Relaxed structures: BiSb3S6

Hydrostatic pressure was applied to BiSb3S6. The atoms and the lattice relaxed at each pressure.

BiSb3S6 (Cm), relaxed in LDA (CP2K):
{"group": "Cm", "cell": {"a": 19.511, "b": 3.879, "c": 6.751, "beta": 110.23}, "sites": [["Bi", "2a", 0.0966, 0, 0.4279], ["S", "2a", 0.1776, 0, 0.8585], ["S", "2a", 0.1783, 0.5, 0.3281], ["S", "2a", 0.3229, 0, 0.6531], ["S", "2a", 0.3248, 0.5, 0.1624], ["S", "2a", 0.4976, 0, 0.4936], ["S", "2a", 0.4992, 0.5, 0.0023], ["Sb", "2a", 0.0991, 0.5, 0.9348], ["Sb", "2a", 0.3992, 0.5, 0.5652], ["Sb", "2a", 0.4046, 0, 0.0741]]}

BiSb3S6 (Cm), at 0.5 GPa, relaxed in rVV10 (our DFT code) (doubtful):
{"group": "Cm", "cell": {"a": 19.974, "b": 3.969, "c": 6.994, "beta": 110.42}, "sites": [["Bi", "2a", 0.0961, 0, 0.4234], ["S", "2a", 0.1766, 0.5, 0.3197], ["S", "2a", 0.1772, 0, 0.8571], ["S", "2a", 0.322, 0, 0.6468], ["S", "2a", 0.3271, 0.5, 0.1722], ["S", "2a", 0.4976, 0, 0.4823], ["S", "2a", 0.4996, 0.5, 0.0107], ["Sb", "2a", 0.1026, 0.5, 0.938], ["Sb", "2a", 0.3946, 0.5, 0.5646], ["Sb", "2a", 0.4066, 0, 0.0852]]}

BiSb3S6 (Cm), at 0.5 GPa, relaxed in LDA (CP2K):
{"group": "Cm", "cell": {"a": 19.374, "b": 3.871, "c": 6.731, "beta": 110.25}, "sites": [["Bi", "2a", 0.0971, 0, 0.7652], ["S", "2a", 0.1788, 0, 0.4973], ["S", "2a", 0.1794, 0.5, 0.028], ["S", "2a", 0.3218, 0, 0.9918], ["S", "2a", 0.3238, 0.5, 0.4881], ["S", "2a", 0.4975, 0, 0.5009], ["S", "2a", 0.4993, 0.5, 0.9969], ["Sb", "2a", 0.0995, 0.5, 0.2636], ["Sb", "2a", 0.3987, 0.5, 0.2329], ["Sb", "2a", 0.4042, 0, 0.7353]]}

BiSb3S6 (Cm), at 1 GPa, relaxed in rVV10 (our DFT code) (doubtful):
{"group": "Cm", "cell": {"a": 19.844, "b": 3.963, "c": 6.947, "beta": 110.45}, "sites": [["Bi", "2a", 0.0967, 0, 0.4261], ["S", "2a", 0.1777, 0.5, 0.3235], ["S", "2a", 0.1782, 0, 0.8584], ["S", "2a", 0.3215, 0, 0.648], ["S", "2a", 0.3258, 0.5, 0.1678], ["S", "2a", 0.4975, 0, 0.4853], ["S", "2a", 0.4995, 0.5, 0.0079], ["Sb", "2a", 0.1025, 0.5, 0.9383], ["Sb", "2a", 0.3951, 0.5, 0.5638], ["Sb", "2a", 0.4054, 0, 0.0807]]}

BiSb3S6 (Cm), at 1 GPa, relaxed in LDA (CP2K):
{"group": "Cm", "cell": {"a": 19.273, "b": 3.863, "c": 6.713, "beta": 110.35}, "sites": [["Bi", "2a", 0.4022, 0.5, 0.2343], ["S", "2a", 0.0008, 0, 0.0023], ["S", "2a", 0.0025, 0.5, 0.5001], ["S", "2a", 0.1772, 0, 0.5126], ["S", "2a", 0.179, 0.5, 0.0103], ["S", "2a", 0.3196, 0, 0.9708], ["S", "2a", 0.3203, 0.5, 0.5012], ["Sb", "2a", 0.0965, 0.5, 0.2649], ["Sb", "2a", 0.1014, 0, 0.7674], ["Sb", "2a", 0.4005, 0, 0.736]]}

BiSb3S6 (Cm), at 1.5 GPa, relaxed in rVV10 (our DFT code) (doubtful):
{"group": "Cm", "cell": {"a": 19.735, "b": 3.956, "c": 6.911, "beta": 110.46}, "sites": [["Bi", "2a", 0.0973, 0, 0.4279], ["S", "2a", 0.1786, 0.5, 0.3263], ["S", "2a", 0.1791, 0, 0.8593], ["S", "2a", 0.3211, 0, 0.649], ["S", "2a", 0.3247, 0.5, 0.1646], ["S", "2a", 0.4974, 0, 0.4878], ["S", "2a", 0.4995, 0.5, 0.0059], ["Sb", "2a", 0.1024, 0.5, 0.9383], ["Sb", "2a", 0.3955, 0.5, 0.5634], ["Sb", "2a", 0.4043, 0, 0.0773]]}

BiSb3S6 (Cm), at 1.5 GPa, relaxed in LDA (CP2K):
{"group": "Cm", "cell": {"a": 19.183, "b": 3.854, "c": 6.696, "beta": 110.41}, "sites": [["Bi", "2a", 0.0985, 0, 0.7658], ["S", "2a", 0.1805, 0, 0.4997], ["S", "2a", 0.1813, 0.5, 0.0302], ["S", "2a", 0.3203, 0, 0.9887], ["S", "2a", 0.3219, 0.5, 0.4869], ["S", "2a", 0.4976, 0, 0.4992], ["S", "2a", 0.4991, 0.5, 0.9983], ["Sb", "2a", 0.0996, 0.5, 0.2641], ["Sb", "2a", 0.3985, 0.5, 0.2323], ["Sb", "2a", 0.4029, 0, 0.7347]]}
